Relaxed structures: CoB

Films of CoB with (001) faces were cut to different thicknesses. Each has the bulk's composition, and bare surfaces. The in-plane lattice was held at the bulk's, and all atoms relaxed.

The (001) surface of CoB (Pnma), 7.8 Å film, relaxed in PBEsol (GPAW):
16
Lattice="5.0949 0 0 0 3.0538 0 0 0 19.8238" pbc="T T F"
Co 1.032 0.763 6.636
B 2.336 2.29 6.621
B 2.911 0.763 7.215
Co 4.205 2.29 7.454
B 0.16 0.763 8.472
Co 1.517 2.29 8.495
Co 3.402 0.763 9.389
B 4.816 2.29 9.435
Co 0.855 0.763 10.435
B 2.269 2.29 10.389
Co 4.064 2.29 11.329
B 2.707 0.763 11.351
Co 1.658 2.29 12.369
B 0.364 0.763 12.609
Co 3.58 0.763 13.188
B 4.884 2.29 13.202
